Crystal record: Zn2SiO4 (P-3m1)

The starting structure is that of Mg2SiO4 (P-3m1), with Mg replaced by Zn.

Method
r2SCAN: meta-GGA DFT (our DFT code), gave the structure
HSE06: hybrid DFT (VASP), at the r2SCAN geometry

Computing times, on virtual CPUs of a shared AMD EPYC server
Method | k-points | One run
r2SCAN (our DFT code) | 5×5×5 | 24 s on 1 CPU
LAK (VASP) | 5×5×5 | not given
HSE06 (VASP) | 3×3×3 | not given
DD-r2SCANH (our DFT code) | 3×3×3 | 62 s on 1 CPU
One run is the wall time to compute the 14-atom cell from scratch, at fixed geometry with those k-points, plus any analysis of its bands, orbitals and charges, which differs between methods. One run of DD-r2SCANH (our DFT code) leaves out the run for its permittivity.

For the thermal conductivity, force constants were fitted to randomly displaced supercells, with k-meshes of their own, for the phonons' Boltzmann equation with three-phonon, four-phonon and isotope scattering. The crystal is perfect, ordered and at its 0 K volume, and conduction and scattering by electrons are left out. With r2SCAN or PBEsol, half of about 90 measured crystals came within a fifth and nine in ten within a factor of 2, not counting the softest and most anharmonic, for which no value is given. Heat that tunnels between modes is added, by Wigner's formula. Where vibrations are sensitive to thermal motion, as here, PBEsol has typically come out a sixth too low. A learned potential lacks long-range dipole forces, and is typically 10 to 25% from DFT.

Structure
The crystal is trigonal (P-3m1). Its primitive cell in fractional coordinates:
a, b, c = 5.956, 5.956, 4.842 Å; α, β, γ = 90°, 90°, 120°
O 0.3333 0.6667 0.2621
O 0.8124 0.1876 0.2171
O 0.6667 0.3333 0.7379
O 0.8124 0.6248 0.2171
O 0.3752 0.1876 0.2171
O 0.1876 0.8124 0.7829
O 0.1876 0.3752 0.7829
O 0.6248 0.8124 0.7829
Si 0.3333 0.6667 0.9274
Si 0.6667 0.3333 0.0726
Zn 0.5 0 0.5
Zn 0 0.5 0.5
Zn 0 0 0
Zn 0.5 0.5 0.5

Properties
Property | Method and value
Band gap (eV) | r2SCAN gives 3.12, HSE06 gives 4.35
Formation energy (eV/atom) | r2SCAN gives −2.127
Volume per atom (Å³) | r2SCAN gives 10.63
Mean lattice thermal conductivity at 300 K (W/(m K)) | r2SCAN gives 2.22

In r2SCAN the gap is direct; the valence edge is mainly O p; the conduction edge is mainly Zn s and O s. The hybrid DD-r2SCANH in our DFT code disagrees on the band gap, giving 5.95 eV.

Experiment
A sample of this composition has been made, with a cell that fits I-42d (Marumo et al., 1971).

Stability
At 0 K, r2SCAN finds no imaginary vibration at the zone centre, though PBEsol in our DFT code finds a vibration that is very soft or unstable.